Relaxed structures: CsPb2F5

In CsPb2F5, one F atom in 20 (4-fold site) was replaced by O, S or Cl. All runs used one cell of 32 atoms, in which the atoms and the lattice relaxed.

CsPb2F5 (I4/mmm), relaxed in PBEsol:
{"group": "I4/mmm", "cell": {"a": 4.714, "c": 13.944}, "sites": [["Cs", "2a", 0, 0, 0], ["F", "2b", 0, 0, 0.5], ["F", "8g", 0, 0.5, 0.1385], ["Pb", "4e", 0, 0, 0.3342]]}

CsPb2F5 (I4/mmm), relaxed in r2SCAN+rVV10:
{"group": "I4/mmm", "cell": {"a": 4.7, "c": 13.457}, "sites": [["Cs", "2a", 0, 0, 0], ["F", "2b", 0, 0, 0.5], ["F", "8g", 0, 0.5, 0.1403], ["Pb", "4e", 0, 0, 0.3281]]}

O substituting for F (4-fold site) in CsPb2F5 (I4/mmm), 1 in 20, spin-polarized, relaxed in r2SCAN:
32
Lattice="4.6822 4.7127 0 4.6822 -4.7127 0 0 -4.7127 -14.0022" pbc="T T T"
F 2.341 -7.033 -13.971
F 2.341 -2.393 -13.971
F 4.682 -7.069 -12.058
F 7.023 -4.713 -12.075
F 4.682 -2.356 -12.058
F 2.341 -4.713 -11.965
Pb 7.023 -2.373 -11.675
Pb 2.341 -2.339 -11.675
Pb 4.662 -4.713 -9.424
Pb 4.702 0 -9.424
F 4.682 -7.069 -8.969
F 7.023 -4.713 -8.979
F 4.682 -2.356 -8.969
F 2.341 -4.713 -8.901
F 4.672 -4.713 -7.07
F 4.692 0 -7.07
Cs 7.023 -2.402 -7.031
Cs 2.341 -2.311 -7.031
F 4.682 -2.356 -5.055
F 4.682 2.356 -5.055
F 2.341 0 -4.958
Pb 4.553 -4.713 -4.783
Pb 4.811 0 -4.783
O 7.023 0 -4.766
Pb 2.341 -2.384 -2.344
Pb 7.023 -2.328 -2.344
F 2.341 0 -1.958
F 4.682 -2.356 -1.948
F 4.682 2.356 -1.948
F 7.023 0 -1.768
Cs 0.04 0 -0.003
Cs 4.642 0 -0.003

O substituting for F (4-fold site) in CsPb2F5 (I4/mmm), 1 in 20, spin-polarized, relaxed in PBEsol:
32
Lattice="4.6574 4.6965 0 4.6574 -4.6965 0 0 -4.6965 -14.0985" pbc="T T T"
F 2.329 -6.996 -14.07
F 2.329 -2.397 -14.07
F 4.657 -7.045 -12.159
F 6.986 -4.697 -12.167
F 4.657 -2.348 -12.159
F 2.329 -4.697 -12.035
Pb 6.986 -2.366 -11.777
Pb 2.329 -2.33 -11.777
Pb 4.636 -4.697 -9.471
Pb 4.678 0 -9.471
F 4.657 -7.045 -9.032
F 6.986 -4.697 -9.028
F 4.657 -2.348 -9.032
F 2.329 -4.697 -8.944
F 4.647 -4.697 -7.127
Cs 6.986 -2.395 -7.08
Cs 2.329 -2.302 -7.08
F 4.668 0 -7.127
F 4.657 -2.348 -5.124
F 4.657 2.348 -5.124
F 2.329 0 -4.942
Pb 4.522 -4.697 -4.841
Pb 4.792 0 -4.841
O 6.986 0 -4.763
Pb 2.329 -2.38 -2.339
Pb 6.986 -2.316 -2.339
F 4.657 -2.348 -1.964
F 2.329 0 -1.964
F 4.657 2.348 -1.964
F 6.986 0 -1.753
Cs 0.045 0 -0.005
Cs 4.612 0 -0.005

O substituting for F (4-fold site) in CsPb2F5 (I4/mmm), 1 in 20, spin-polarized, relaxed in r2SCAN+rVV10:
32
Lattice="4.6576 4.6805 0 4.6576 -4.6805 0 0 -4.6805 -13.6214" pbc="T T T"
F 2.329 -6.98 -13.587
F 2.329 -2.381 -13.587
F 4.658 -7.021 -11.709
F 6.986 -4.68 -11.746
F 4.658 -2.34 -11.709
F 2.329 -4.68 -11.617
Pb 6.986 -2.362 -11.299
Pb 2.329 -2.318 -11.299
Pb 4.636 -4.68 -9.225
Pb 4.68 0 -9.225
F 6.986 -4.68 -8.762
F 4.658 -7.021 -8.737
F 2.329 -4.68 -8.67
F 4.658 -2.34 -8.737
F 4.653 -4.68 -6.875
F 4.662 0 -6.875
Cs 6.986 -2.379 -6.839
Cs 2.329 -2.301 -6.839
F 4.658 -2.34 -4.901
F 4.658 2.34 -4.901
F 2.329 0 -4.817
Pb 4.54 -4.68 -4.598
Pb 4.775 0 -4.598
O 6.986 0 -4.609
Pb 2.329 -2.376 -2.339
Pb 6.986 -2.305 -2.339
F 4.658 -2.34 -1.92
F 2.329 0 -1.939
F 4.658 2.34 -1.92
F 6.986 0 -1.713
Cs 0.05 0 -0.004
Cs 4.607 0 -0.004

S substituting for F (4-fold site) in CsPb2F5 (I4/mmm), 1 in 20, relaxed in r2SCAN:
32
Lattice="4.8361 4.6681 0 4.8361 -4.6681 0 0 -4.6681 -14.3208" pbc="T T T"
Cs 0.12 -4.668 -14.252
Cs 4.716 -4.668 -14.252
F 2.418 -6.879 -14.162
F 2.418 -2.458 -14.162
F 7.254 -4.668 -12.425
F 4.836 -7.002 -12.212
F 2.418 -4.668 -12.229
F 4.836 -2.334 -12.212
Pb 7.254 -2.363 -11.895
Pb 2.418 -2.306 -11.895
Pb 4.829 -4.668 -9.634
Pb 4.843 0 -9.634
F 7.254 -4.668 -9.29
F 2.418 -4.668 -9.241
F 4.836 -7.002 -9.149
F 4.836 -2.334 -9.149
F 4.828 -4.668 -7.299
Cs 2.418 -2.368 -7.328
Cs 7.254 -2.3 -7.328
F 4.845 0 -7.299
F 4.836 -2.334 -5.404
F 2.418 0 -5.408
F 4.836 2.334 -5.404
Pb 4.997 -4.668 -4.991
Pb 4.675 0 -4.991
S 7.254 0 -4.482
Pb 2.418 -2.448 -2.213
Pb 7.254 -2.22 -2.213
F 2.418 0 -2.194
F 4.836 -2.334 -2.024
F 4.836 2.334 -2.024
F 7.254 0 -1.381

S substituting for F (4-fold site) in CsPb2F5 (I4/mmm), 1 in 20, relaxed in PBEsol:
32
Lattice="4.8061 4.6552 0 4.8061 -4.6552 0 0 -4.6552 -14.4028" pbc="T T T"
F 2.403 -6.826 -14.255
Cs 0.122 -4.655 -14.335
Cs 4.684 -4.655 -14.335
F 2.403 -2.484 -14.255
F 7.209 -4.655 -12.503
F 4.806 -6.983 -12.29
F 2.403 -4.655 -12.285
F 4.806 -2.328 -12.29
Pb 7.209 -2.354 -11.988
Pb 2.403 -2.301 -11.988
Pb 4.8 -4.655 -9.668
Pb 4.812 0 -9.668
F 2.403 -4.655 -9.29
F 7.209 -4.655 -9.311
F 4.806 -6.983 -9.193
F 4.806 -2.328 -9.193
Cs 2.403 -2.378 -7.364
Cs 7.209 -2.277 -7.364
F 4.755 -4.655 -7.337
F 4.857 0 -7.337
F 2.403 0 -5.473
F 4.806 -2.328 -5.443
F 4.806 2.328 -5.443
Pb 4.959 -4.655 -5.039
Pb 4.653 0 -5.039
S 7.209 0 -4.446
F 2.403 0 -2.283
Pb 2.403 -2.443 -2.216
Pb 7.209 -2.212 -2.216
F 4.806 -2.328 -2.019
F 4.806 2.328 -2.019
F 7.209 0 -1.367

S substituting for F (4-fold site) in CsPb2F5 (I4/mmm), 1 in 20, relaxed in r2SCAN+rVV10:
32
Lattice="4.8157 4.6384 0 4.8157 -4.6384 0 0 -4.6384 -13.8927" pbc="T T T"
Cs 0.134 -4.638 -13.836
Cs 4.681 -4.638 -13.836
F 2.408 -6.826 -13.736
F 2.408 -2.451 -13.736
F 7.224 -4.638 -12.058
F 4.816 -6.958 -11.834
F 2.408 -4.638 -11.834
F 4.816 -2.319 -11.834
Pb 7.224 -2.356 -11.475
Pb 2.408 -2.283 -11.475
Pb 4.803 -4.638 -9.391
Pb 4.828 0 -9.391
F 2.408 -4.638 -8.965
F 7.224 -4.638 -9.048
F 4.816 -6.958 -8.882
F 4.816 -2.319 -8.882
F 4.829 -4.638 -7.064
Cs 2.408 -2.348 -7.101
Cs 7.224 -2.291 -7.101
F 4.802 0 -7.064
F 4.816 -2.319 -5.188
F 2.408 0 -5.242
F 4.816 2.319 -5.188
Pb 4.999 -4.638 -4.754
Pb 4.632 0 -4.754
S 7.224 0 -4.38
Pb 2.408 -2.445 -2.206
Pb 7.224 -2.193 -2.206
F 2.408 0 -2.231
F 4.816 -2.319 -2.022
F 4.816 2.319 -2.022
F 7.224 0 -1.33

S substituting for F (4-fold site) in CsPb2F5 (I4/mmm), 1 in 20, relaxed in HSE06:
32
Lattice="4.8209 4.7138 0 4.8209 -4.7138 0 0 -4.7138 -15.3517" pbc="T T T"
F 2.41 -6.984 -15.175
Cs 0.074 -4.714 -15.247
Cs 4.747 -4.714 -15.247
F 2.41 -2.444 -15.175
F 7.231 -4.714 -13.289
F 4.821 -7.071 -13.15
F 2.41 -4.714 -13.159
F 4.821 -2.357 -13.15
Pb 7.231 -2.37 -12.909
Pb 2.41 -2.344 -12.909
Pb 4.819 -4.714 -10.239
Pb 4.823 0 -10.239
F 2.41 -4.714 -9.854
F 4.821 -7.071 -9.798
F 7.231 -4.714 -9.849
F 4.821 -2.357 -9.798
F 4.79 -4.714 -7.884
Cs 2.41 -2.384 -7.908
Cs 7.231 -2.33 -7.908
F 4.852 0 -7.884
F 4.821 -2.357 -5.962
F 4.821 2.357 -5.962
F 2.41 0 -5.808
Pb 4.915 -4.714 -5.602
Pb 4.727 0 -5.602
S 7.231 0 -4.902
Pb 2.41 -2.427 -2.192
Pb 7.231 -2.287 -2.192
F 2.41 0 -1.996
F 4.821 -2.357 -1.91
F 4.821 2.357 -1.91
F 7.231 0 -1.521

Cl substituting for F (4-fold site) in CsPb2F5 (I4/mmm), 1 in 20, relaxed in r2SCAN:
32
Lattice="4.8647 4.6966 0 4.8647 -4.6966 0 0 -4.6966 -14.1528" pbc="T T T"
F 2.432 -6.934 -14.052
Cs 0.084 -4.697 -14.084
Cs 4.781 -4.697 -14.084
F 2.432 -2.459 -14.052
F 7.297 -4.697 -12.256
F 2.432 -4.697 -12.161
F 4.865 -7.045 -12.08
F 4.865 -2.348 -12.08
Pb 7.297 -2.357 -11.759
Pb 2.432 -2.34 -11.759
Pb 4.883 -4.697 -9.444
Pb 4.847 0 -9.444
F 2.432 -4.697 -9.204
F 7.297 -4.697 -9.132
F 4.865 -7.045 -9.02
F 4.865 -2.348 -9.02
Cs 2.432 -2.455 -7.234
Cs 7.297 -2.242 -7.234
F 4.798 -4.697 -7.129
F 4.931 0 -7.129
F 2.432 0 -5.711
F 4.865 -2.348 -5.221
F 4.865 2.348 -5.221
Pb 5.185 -4.697 -4.804
Pb 4.544 0 -4.804
Cl 7.297 0 -4.64
Pb 2.432 -2.443 -2.207
Pb 7.297 -2.254 -2.207
F 2.432 0 -2.205
F 4.865 -2.348 -1.939
F 4.865 2.348 -1.939
F 7.297 0 -1.493

Cl substituting for F (4-fold site) in CsPb2F5 (I4/mmm), 1 in 20, relaxed in PBEsol:
32
Lattice="4.8243 4.6863 0 4.8243 -4.6863 0 0 -4.6863 -14.2821" pbc="T T T"
F 2.412 -6.84 -14.182
Cs 0.072 -4.686 -14.173
Cs 4.752 -4.686 -14.173
F 2.412 -2.532 -14.182
F 7.236 -4.686 -12.388
F 2.412 -4.686 -12.258
F 4.824 -7.029 -12.21
F 4.824 -2.343 -12.21
Pb 2.412 -2.341 -11.884
Pb 7.236 -2.345 -11.884
Pb 4.85 -4.686 -9.478
Pb 4.798 0 -9.478
F 2.412 -4.686 -9.296
F 7.236 -4.686 -9.172
F 4.824 -7.029 -9.08
F 4.824 -2.343 -9.08
Cs 2.412 -2.516 -7.258
Cs 7.236 -2.17 -7.258
F 4.683 -4.686 -7.187
F 4.966 0 -7.187
F 2.412 0 -5.907
F 4.824 -2.343 -5.227
F 4.824 2.343 -5.227
Pb 5.192 -4.686 -4.858
Pb 4.457 0 -4.858
Cl 7.236 0 -4.501
F 2.412 0 -2.789
Pb 2.412 -2.468 -2.215
Pb 7.236 -2.219 -2.215
F 4.824 -2.343 -1.919
F 4.824 2.343 -1.919
F 7.236 0 -1.427

Cl substituting for F (4-fold site) in CsPb2F5 (I4/mmm), 1 in 20, relaxed in r2SCAN+rVV10:
32
Lattice="4.8347 4.6707 0 4.8347 -4.6707 0 0 -4.6707 -13.7284" pbc="T T T"
Cs 0.092 -4.671 -13.669
Cs 4.743 -4.671 -13.669
F 2.417 -6.9 -13.637
F 2.417 -2.442 -13.637
F 7.252 -4.671 -11.89
F 2.417 -4.671 -11.774
F 4.835 -7.006 -11.709
F 4.835 -2.335 -11.709
Pb 7.252 -2.351 -11.348
Pb 2.417 -2.32 -11.348
Pb 4.845 -4.671 -9.212
Pb 4.824 0 -9.212
F 2.417 -4.671 -8.924
F 7.252 -4.671 -8.897
F 4.835 -7.006 -8.768
F 4.835 -2.335 -8.768
Cs 2.417 -2.412 -7.018
Cs 7.252 -2.259 -7.018
F 4.799 -4.671 -6.907
F 4.87 0 -6.907
F 2.417 0 -5.478
F 4.835 -2.335 -5.015
F 4.835 2.335 -5.015
Pb 5.157 -4.671 -4.566
Pb 4.512 0 -4.566
Cl 7.252 0 -4.56
Pb 2.417 -2.436 -2.207
Pb 7.252 -2.235 -2.207
F 2.417 0 -2.163
F 4.835 -2.335 -1.919
F 4.835 2.335 -1.919
F 7.252 0 -1.473

Cl substituting for F (4-fold site) in CsPb2F5 (I4/mmm), 1 in 20, relaxed in HSE06:
32
Lattice="4.8828 4.7229 0 4.8828 -4.7229 0 0 -4.7229 -15.1848" pbc="T T T"
F 2.441 -6.994 -15.061
Cs 0.061 -4.723 -15.093
Cs 4.822 -4.723 -15.093
F 2.441 -2.452 -15.061
F 7.324 -4.723 -13.17
F 2.441 -4.723 -13.114
F 4.883 -7.084 -13.026
F 4.883 -2.361 -13.026
Pb 2.441 -2.36 -12.774
Pb 7.324 -2.363 -12.774
Pb 4.904 -4.723 -10.017
Pb 4.862 0 -10.017
F 2.441 -4.723 -9.829
F 7.324 -4.723 -9.691
F 4.883 -7.084 -9.628
F 4.883 -2.361 -9.628
Cs 2.441 -2.496 -7.778
Cs 7.324 -2.227 -7.778
F 4.741 -4.723 -7.691
F 5.025 0 -7.691
F 2.441 0 -6.249
F 4.883 -2.361 -5.784
F 4.883 2.361 -5.784
Pb 5.162 -4.723 -5.408
Pb 4.603 0 -5.408
Cl 7.324 0 -4.855
Pb 2.441 -2.429 -2.19
Pb 7.324 -2.294 -2.19
F 2.441 0 -2.087
F 4.883 -2.361 -1.936
F 4.883 2.361 -1.936
F 7.324 0 -1.558
